Relaxed structures: Al2NP

One point defect at a time was put into Al2NP: Al vacancy (3-fold site); P vacancy; N-on-P antisite. The perfect cell has 36 atoms. Its lattice was held, and the atoms relaxed.

A neutral Al vacancy (3-fold site) in Al2NP (P3m1), 36-atom cell, relaxed in PBEsol (VASP):
{"group": "R3m", "cell": {"a": 10.381, "c": 17.293}, "sites": [["Al", "3a", 0, 0, 0.4842], ["Al", "3a", 0, 0, 0.822], ["Al", "9b", 0.105, 0.2101, 0.3509], ["Al", "9b", 0.1072, 0.5536, 0.6899], ["Al", "9b", 0.1109, 0.5554, 0.3534], ["Al", "18c", 0.0002, 0.3249, 0.4856], ["N", "9b", 0.0584, 0.5292, 0.7905], ["N", "9b", 0.1098, 0.2196, 0.7947], ["N", "9b", 0.111, 0.5555, 0.126], ["P", "3a", 0, 0, 0.2745], ["P", "3a", 0, 0, 0.6217], ["P", "3a", 0, 0, 0.9605], ["P", "18c", 0.0002, 0.333, 0.2889]]}

A neutral P vacancy in Al2NP (P3m1), 36-atom cell, spin-polarized, relaxed in PBEsol (VASP):
{"group": "R3m", "cell": {"a": 10.381, "c": 17.293}, "sites": [["Al", "3a", 0, 0, 0.154], ["Al", "3a", 0, 0, 0.49], ["Al", "3a", 0, 0, 0.8167], ["Al", "9b", 0.0932, 0.1865, 0.3519], ["Al", "9b", 0.1078, 0.5539, 0.3485], ["Al", "9b", 0.1105, 0.2211, 0.0153], ["Al", "18c", 0.0003, 0.333, 0.8199], ["N", "9b", 0.1099, 0.5549, 0.4584], ["N", "9b", 0.1107, 0.5554, 0.1284], ["N", "9b", 0.1108, 0.2215, 0.1255], ["P", "3a", 0, 0, 0.6256], ["P", "3a", 0, 0, 0.9538], ["P", "18c", 0.0027, 0.3228, 0.291]]}

A neutral N-on-P antisite in Al2NP (P3m1), 36-atom cell, relaxed in PBEsol (VASP):
{"group": "R3m", "cell": {"a": 10.381, "c": 17.293}, "sites": [["Al", "3a", 0, 0, 0.1758], ["Al", "3a", 0, 0, 0.4874], ["Al", "3a", 0, 0, 0.8189], ["Al", "9b", 0.0981, 0.1962, 0.3411], ["Al", "9b", 0.108, 0.216, 0.0206], ["Al", "9b", 0.1109, 0.5555, 0.3486], ["Al", "18c", 0.0002, 0.3355, 0.1526], ["N", "3a", 0, 0, 0.2969], ["N", "9b", 0.108, 0.216, 0.454], ["N", "9b", 0.1092, 0.2184, 0.1315], ["N", "9b", 0.1105, 0.221, 0.7917], ["P", "3a", 0, 0, 0.6225], ["P", "3a", 0, 0, 0.9556], ["P", "18c", 0.005, 0.3355, 0.9575]]}
